Relaxed structures: La2Ir

Films of La2Ir with (10-10) faces were cut to different thicknesses. Each has the bulk's composition, and bare surfaces. The in-plane lattice was held at the bulk's, and all atoms relaxed.

La2Ir (P-3m1), relaxed in r2SCAN+SOC (our DFT code):
{"group": "P-3m1", "cell": {"a": 4.254, "c": 6.829}, "sites": [["Ir", "1a", 0, 0, 0], ["La", "2d", "1/3", "2/3", 0.2172]]}

La2Ir (P-3m1), relaxed in vdW-DF (SIESTA):
{"group": "P-3m1", "cell": {"a": 4.328, "c": 6.508}, "sites": [["Ir", "1a", 0, 0, 0], ["La", "2d", "1/3", "2/3", 0.2308]]}

The (10-10) surface of La2Ir (P-3m1), 3.6 Å film, relaxed in r2SCAN (our DFT code):
3
Lattice="4.2495 0 0 0 6.8317 0 0 0 15.4263" pbc="T T F"
La 0 1.595 7.178
Ir 2.125 0 7.713
La 0 5.237 8.248

The (10-10) surface of La2Ir (P-3m1), 3.6 Å film, relaxed in PBEsol (our DFT code):
3
Lattice="4.2026 0 0 0 6.5373 0 0 0 15.4263" pbc="T T F"
La 0 1.55 7.025
Ir 2.101 0 7.713
La 0 4.988 8.401

The (10-10) surface of La2Ir (P-3m1), 3.6 Å film, relaxed in r2SCAN+SOC (our DFT code):
3
Lattice="4.254 0 0 0 6.8286 0 0 0 15.4263" pbc="T T F"
La 0 1.591 7.173
Ir 2.127 0 7.713
La 0 5.238 8.253

The (10-10) surface of La2Ir (P-3m1), 3.6 Å film, relaxed in vdW-DF (SIESTA):
3
Lattice="4.3274 0 0 0 6.5081 0 0 0 15.4263" pbc="T T F"
La 0 1.567 6.941
Ir 2.164 0 7.713
La 0 4.941 8.486

The (10-10) surface of La2Ir (P-3m1), 7.3 Å film, relaxed in r2SCAN (our DFT code):
6
Lattice="4.2495 0 0 0 6.8317 0 0 0 19.0658" pbc="T T F"
La 0 1.663 6.832
Ir 2.125 0.222 7.694
La 0 5.38 8.808
La 2.125 1.452 10.258
Ir 0 6.61 11.372
La 2.125 5.169 12.234

The (10-10) surface of La2Ir (P-3m1), 7.3 Å film, relaxed in PBEsol (our DFT code):
6
Lattice="4.2026 0 0 0 6.5373 0 0 0 19.0658" pbc="T T F"
La 0 1.49 6.777
Ir 2.101 0.065 7.713
La 0 5.031 8.962
La 2.101 1.506 10.103
Ir 0 6.472 11.352
La 2.101 5.048 12.289

The (10-10) surface of La2Ir (P-3m1), 7.3 Å film, relaxed in r2SCAN+SOC (our DFT code):
6
Lattice="4.254 0 0 0 6.8286 0 0 0 19.0658" pbc="T T F"
La 0 1.657 6.822
Ir 2.127 0.216 7.688
La 0 5.381 8.811
La 2.127 1.447 10.255
Ir 0 6.613 11.377
La 2.127 5.172 12.244

The (10-10) surface of La2Ir (P-3m1), 7.3 Å film, relaxed in vdW-DF (SIESTA):
6
Lattice="4.3274 0 0 0 6.5081 0 0 0 19.0658" pbc="T T F"
La 0 1.53 6.691
Ir 2.164 0.021 7.618
La 0 4.957 9.075
La 2.164 1.551 9.991
Ir 0 6.487 11.448
La 2.164 4.978 12.375

The (10-10) surface of La2Ir (P-3m1), 10.9 Å film, relaxed in r2SCAN (our DFT code):
9
Lattice="4.2495 0 0 0 6.8317 0 0 0 22.7053" pbc="T T F"
La 0 1.732 6.806
Ir 2.125 0.282 7.696
La 0 5.501 8.834
La 2.125 1.604 10.213
Ir 0 0 11.353
La 2.125 5.228 12.493
La 0 1.331 13.872
Ir 2.125 6.55 15.009
La 0 5.1 15.899

The (10-10) surface of La2Ir (P-3m1), 10.9 Å film, relaxed in PBEsol (our DFT code):
9
Lattice="4.2026 0 0 0 6.5373 0 0 0 22.7053" pbc="T T F"
La 0 1.582 6.8
Ir 2.101 0.153 7.733
La 0 5.14 8.907
La 2.101 1.548 10.171
Ir 0 0 11.353
La 2.101 4.989 12.534
La 0 1.397 13.798
Ir 2.101 6.384 14.972
La 0 4.955 15.906

The (10-10) surface of La2Ir (P-3m1), 10.9 Å film, relaxed in r2SCAN+SOC (our DFT code):
9
Lattice="4.254 0 0 0 6.8286 0 0 0 22.7053" pbc="T T F"
La 0 1.72 6.792
Ir 2.127 0.273 7.687
La 0 5.499 8.832
La 2.127 1.596 10.207
Ir 0 0 11.353
La 2.127 5.233 12.499
La 0 1.329 13.874
Ir 2.127 6.556 15.019
La 0 5.109 15.913

The (10-10) surface of La2Ir (P-3m1), 10.9 Å film, relaxed in vdW-DF (SIESTA):
9
Lattice="4.3274 0 0 0 6.5081 0 0 0 22.7053" pbc="T T F"
La 0 1.539 6.664
Ir 2.164 0.034 7.601
La 0 4.999 8.911
La 2.164 1.525 10.048
Ir 0 0 11.353
La 2.164 4.983 12.658
La 0 1.509 13.794
Ir 2.164 6.474 15.104
La 0 4.969 16.041

The (10-10) surface of La2Ir (P-3m1), 14.6 Å film, relaxed in r2SCAN (our DFT code):
12
Lattice="4.2495 0 0 0 6.8317 0 0 0 26.3448" pbc="T T F"
La 0 1.706 6.77
Ir 2.125 0.273 7.679
La 0 5.493 8.828
La 2.125 1.647 10.164
Ir 0 0.059 11.336
La 2.125 5.379 12.527
La 0 1.453 13.818
Ir 2.125 6.773 15.009
La 0 5.185 16.181
La 2.125 1.339 17.517
Ir 0 6.559 18.666
La 2.125 5.125 19.575

The (10-10) surface of La2Ir (P-3m1), 14.6 Å film, relaxed in PBEsol (our DFT code):
12
Lattice="4.2026 0 0 0 6.5373 0 0 0 26.3448" pbc="T T F"
La 0 1.579 6.804
Ir 2.101 0.149 7.734
La 0 5.134 8.918
La 2.101 1.572 10.153
Ir 0 0.036 11.357
La 2.101 5.084 12.548
La 0 1.454 13.797
Ir 2.101 6.501 14.988
La 0 4.965 16.192
La 2.101 1.403 17.427
Ir 0 6.389 18.611
La 2.101 4.958 19.541

The (10-10) surface of La2Ir (P-3m1), 14.6 Å film, relaxed in r2SCAN+SOC (our DFT code):
12
Lattice="4.254 0 0 0 6.8286 0 0 0 26.3448" pbc="T T F"
La 0 1.703 6.76
Ir 2.127 0.268 7.666
La 0 5.497 8.822
La 2.127 1.641 10.16
Ir 0 0.06 11.333
La 2.127 5.38 12.522
La 0 1.448 13.823
Ir 2.127 6.769 15.012
La 0 5.188 16.185
La 2.127 1.332 17.523
Ir 0 6.561 18.679
La 2.127 5.125 19.585

The (10-10) surface of La2Ir (P-3m1), 14.6 Å film, relaxed in vdW-DF (SIESTA):
12
Lattice="4.3274 0 0 0 6.5081 0 0 0 26.3448" pbc="T T F"
La 0 1.487 6.614
Ir 2.164 6.492 7.552
La 0 4.951 8.891
La 2.164 1.518 9.958
Ir 0 0.008 11.311
La 2.164 5.012 12.537
La 0 1.496 13.808
Ir 2.164 6.5 15.034
La 0 4.99 16.387
La 2.164 1.557 17.454
Ir 0 0.016 18.793
La 2.164 5.021 19.731
